Relaxed structures: MgCoNi2N

One point defect at a time was put into MgCoNi2N: N vacancy; Co vacancy. The perfect cell has 30 atoms. Its lattice was held, and the atoms relaxed.

A neutral N vacancy in MgCoNi2N (P4/mmm), 30-atom cell, spin-polarized, relaxed in r2SCAN:
{"group": "C2/m", "cell": {"a": 10.661, "b": 7.622, "c": 8.372, "beta": 107.28}, "sites": [["Co", "4i", 0.0803, 0.5, 0.3419], ["Co", "4i", 0.0838, 0, 0.3325], ["Co", "4i", 0.2493, 0.5, 0.0036], ["Mg", "4f", 0.25, 0.25, 0.5], ["Mg", "8j", 0.0821, 0.2518, 0.8306], ["N", "2c", 0, 0, 0.5], ["N", "4i", 0.1634, 0.5, 0.173], ["N", "4i", 0.1705, 0, 0.1679], ["Ni", "2a", 0, 0, 0], ["Ni", "2b", 0, 0.5, 0], ["Ni", "4h", 0, 0.255, 0.5], ["Ni", "4i", 0.1607, 0.5, 0.6611], ["Ni", "4i", 0.166, 0, 0.6652], ["Ni", "8j", 0.1688, 0.2495, 0.1689]]}

A neutral N vacancy in MgCoNi2N (P4/mmm), 30-atom cell, spin-polarized, relaxed in PBEsol:
{"group": "C2/m", "cell": {"a": 10.583, "b": 7.582, "c": 8.299, "beta": 107.06}, "sites": [["Co", "4i", 0.0807, 0.5, 0.3398], ["Co", "4i", 0.0836, 0, 0.3329], ["Co", "4i", 0.2499, 0.5, 0.0024], ["Mg", "4f", 0.25, 0.25, 0.5], ["Mg", "8j", 0.0822, 0.2518, 0.8303], ["N", "2c", 0, 0, 0.5], ["N", "4i", 0.1633, 0.5, 0.1729], ["N", "4i", 0.1716, 0, 0.1699], ["Ni", "2a", 0, 0, 0], ["Ni", "2b", 0, 0.5, 0], ["Ni", "4h", 0, 0.2551, 0.5], ["Ni", "4i", 0.1613, 0.5, 0.6613], ["Ni", "4i", 0.1662, 0, 0.6661], ["Ni", "8j", 0.1678, 0.2495, 0.1673]]}

A neutral Co vacancy in MgCoNi2N (P4/mmm), 30-atom cell, spin-polarized, relaxed in r2SCAN:
{"group": "C2/m", "cell": {"a": 10.661, "b": 7.622, "c": 8.372, "beta": 107.28}, "sites": [["Co", "2c", 0, 0, 0.5], ["Co", "4i", 0.1693, 0, 0.167], ["Co", "4i", 0.171, 0.5, 0.1732], ["Mg", "4g", 0, 0.2482, 0], ["Mg", "8j", 0.155, 0.2643, 0.6583], ["N", "4i", 0.0842, 0.5, 0.3345], ["N", "4i", 0.0852, 0, 0.3344], ["N", "4i", 0.249, 0.5, 0.9997], ["Ni", "4e", 0.25, 0.25, 0], ["Ni", "4i", 0.0775, 0.5, 0.8371], ["Ni", "4i", 0.0826, 0, 0.8319], ["Ni", "4i", 0.2478, 0, 0.5077], ["Ni", "8j", 0.0895, 0.2519, 0.3294]]}

A neutral Co vacancy in MgCoNi2N (P4/mmm), 30-atom cell, spin-polarized, relaxed in PBEsol:
{"group": "C2/m", "cell": {"a": 10.583, "b": 7.582, "c": 8.299, "beta": 107.06}, "sites": [["Co", "2c", 0, 0, 0.5], ["Co", "4i", 0.1714, 0, 0.1701], ["Co", "4i", 0.1724, 0.5, 0.1718], ["Mg", "4g", 0, 0.2441, 0], ["Mg", "8j", 0.1532, 0.2667, 0.6573], ["N", "4i", 0.0845, 0.5, 0.3336], ["N", "4i", 0.0852, 0, 0.3347], ["N", "4i", 0.2491, 0.5, 0.9982], ["Ni", "4e", 0.25, 0.25, 0], ["Ni", "4i", 0.0761, 0.5, 0.8401], ["Ni", "4i", 0.0844, 0, 0.8272], ["Ni", "4i", 0.2454, 0, 0.512], ["Ni", "8j", 0.0921, 0.252, 0.3276]]}
